Mn3SbBi (R-3m)

The starting structure is that of V3Sb2 (R-3m), with V replaced by Mn, and the Sb on one of its sites replaced by Bi.

Method
VASP relaxed the atoms and the lattice in PBE, with PBE PAW potentials (Mn_pv, Sb, Bi), a 520 eV cutoff, Gaussian smearing of 0.1 eV and 6×6×6 k-points along the computed cell's own vectors. The spins are collinear and spin–orbit coupling is left out, so no moment has an orbital part. An atom's moment is the part within a sphere round it, so the atoms' moments needn't add up to the cell's. In a test, such moments on V to Ni lay typically 0.2 to 0.4 μB from measured ordered moments. In a test, a search of spin orders like the one below ended with antiparallel spins for three in four known antiferromagnets, and with parallel ones for seven in eight ferromagnets.

Computing times, on virtual CPUs of a shared server
Method | k-points | Work | Runs | Total CPU time
PBE (VASP) | 6×6×6 | 1 cell of 10 atoms, relaxed | 9 | 5.4 h
A total includes any relaxation, mostly from another method's geometry, and further runs for band edges, spin states, other properties or references, whose cells and meshes can differ.

The PBE formation energy is against the pure elements, each relaxed by the same method, and has no fitted corrections. In a test on known compounds, such values lay typically 0.05 eV per atom from measured enthalpies, and over 0.18 in one case of ten.

Structure
The crystal is trigonal (R-3m). Its 10-atom cell in JSON:
{"lattice_angstrom": [[-2.8912, 5.0077, 0.0], [2.8912, 5.0077, 0.0], [-2.8912, -1.6692, -6.4367]], "species": ["Mn", "Mn", "Mn", "Mn", "Mn", "Mn", "Sb", "Sb", "Bi", "Bi"], "fractional": [[0.1152, 0.2742, 0.6636], [0.6106, 0.2742, 0.6636], [0.6106, 0.7788, 0.6636], [0.3894, 0.2212, 0.3364], [0.8848, 0.7258, 0.3364], [0.3894, 0.7258, 0.3364], [0.3313, 0.3373, 0.006], [0.6687, 0.6627, 0.994], [0.0956, 0.8087, 0.7131], [0.9044, 0.1913, 0.2869]]}

Spin moments in μB, in the same order of atoms:
PBE: 3.10 3.10 3.10 3.10 3.10 3.10 −0.13 −0.13 −0.18 −0.18

Results
Property | Method and value
Net spin moment of the 10-atom cell | PBE gives 18.42 μB
Formation energy | PBE gives 0.216 eV/atom
Volume | PBE gives 18.64 Å³ per atom

In PBE the state given has parallel spins, and no gap or one of under 0.1 eV. Its spins started with sizes of 4 μB on Mn. The crystal was first relaxed from a start with parallel spins, and two other patterns of signs were then tried at that geometry. The first state is the one given. The nearest other had antiparallel spins that cancel, and lay 1 meV per atom of Mn above it. So small a difference leaves the true order open. The relaxation kept the symmetry of the atoms and their starting spins. Any distortions of under 0.02 Å were then averaged out.

As the formation energy is positive, the crystal is unstable against its elements in this method.